Relaxed structures: WMoGe2Si2

Biaxial strain was applied to WMoGe2Si2 in the (001) plane. Positive strain is tensile. Indices refer to the conventional cell of the ordered crystal (Amm2). The atoms and the rest of the lattice relaxed, so that the only stress is the imposed one.

WMoGe2Si2 (Amm2), +1% biaxial strain in the (001) plane, relaxed in r2SCAN:
{"group": "Amm2", "cell": {"a": 4.662, "b": 4.667, "c": 7.963}, "sites": [["Ge", "2a", 0, 0, 0.6636], ["Ge", "2b", 0.5, 0, 0.8368], ["Mo", "2a", 0, 0, 0.0038], ["Si", "2a", 0, 0, 0.3365], ["Si", "2b", 0.5, 0, 0.1633], ["W", "2b", 0.5, 0, 0.4961]]}

WMoGe2Si2 (Amm2), +2% biaxial strain in the (001) plane, relaxed in r2SCAN:
{"group": "Amm2", "cell": {"a": 4.708, "b": 4.713, "c": 7.936}, "sites": [["Ge", "2a", 0, 0, 0.6633], ["Ge", "2b", 0.5, 0, 0.837], ["Mo", "2a", 0, 0, 0.0036], ["Si", "2a", 0, 0, 0.3365], ["Si", "2b", 0.5, 0, 0.1633], ["W", "2b", 0.5, 0, 0.4963]]}

WMoGe2Si2 (Amm2), +2% biaxial strain in the (001) plane, relaxed in PBE:
{"group": "Amm2", "cell": {"a": 4.732, "b": 4.739, "c": 8.011}, "sites": [["Ge", "2a", 0, 0, 0.6639], ["Ge", "2b", 0.5, 0, 0.8365], ["Mo", "2a", 0, 0, 0.0043], ["Si", "2a", 0, 0, 0.3363], ["Si", "2b", 0.5, 0, 0.1632], ["W", "2b", 0.5, 0, 0.4957]]}

WMoGe2Si2 (Amm2), +3% biaxial strain in the (001) plane, relaxed in r2SCAN:
{"group": "Amm2", "cell": {"a": 4.754, "b": 4.76, "c": 7.911}, "sites": [["Ge", "2a", 0, 0, 0.6631], ["Ge", "2b", 0.5, 0, 0.8372], ["Mo", "2a", 0, 0, 0.0035], ["Si", "2a", 0, 0, 0.3364], ["Si", "2b", 0.5, 0, 0.1634], ["W", "2b", 0.5, 0, 0.4964]]}

WMoGe2Si2 (Amm2), +3% biaxial strain in the (001) plane, relaxed in PBE:
{"group": "Amm2", "cell": {"a": 4.778, "b": 4.786, "c": 7.984}, "sites": [["Ge", "2a", 0, 0, 0.6637], ["Ge", "2b", 0.5, 0, 0.8367], ["Mo", "2a", 0, 0, 0.0041], ["Si", "2a", 0, 0, 0.3363], ["Si", "2b", 0.5, 0, 0.1633], ["W", "2b", 0.5, 0, 0.4959]]}

WMoGe2Si2 (Amm2), +3% biaxial strain in the (001) plane, other dimensions held, relaxed in r2SCAN:
{"group": "Amm2", "cell": {"a": 4.754, "b": 4.76, "c": 7.993}, "sites": [["Ge", "2a", 0, 0, 0.6629], ["Ge", "2b", 0.5, 0, 0.8374], ["Mo", "2a", 0, 0, 0.0038], ["Si", "2a", 0, 0, 0.337], ["Si", "2b", 0.5, 0, 0.1629], ["W", "2b", 0.5, 0, 0.4961]]}

WMoGe2Si2 (Amm2), +3% biaxial strain in the (001) plane, other dimensions held, relaxed in PBE:
{"group": "Amm2", "cell": {"a": 4.778, "b": 4.786, "c": 8.074}, "sites": [["Ge", "2a", 0, 0, 0.6635], ["Ge", "2b", 0.5, 0, 0.8369], ["Mo", "2a", 0, 0, 0.0045], ["Si", "2a", 0, 0, 0.3368], ["Si", "2b", 0.5, 0, 0.1628], ["W", "2b", 0.5, 0, 0.4954]]}
